Relaxed structures: FeCo

In FeCo, every Fe atom was replaced by In or Os. Each began in the structure of FeCo, and the atoms and the lattice relaxed within its symmetry.

InCo (Pm-3m), spin-polarized, relaxed in PBEsol (VASP):
{"group": "Pm-3m", "cell": {"a": 3.076}, "sites": [["Co", "1b", 0.5, 0.5, 0.5], ["In", "1a", 0, 0, 0]]}

OsCo (Pm-3m), held on the lattice of FeCo, spin-polarized, relaxed in PBEsol (VASP):
{"group": "Pm-3m", "cell": {"a": 2.799}, "sites": [["Co", "1b", 0.5, 0.5, 0.5], ["Os", "1a", 0, 0, 0]]}
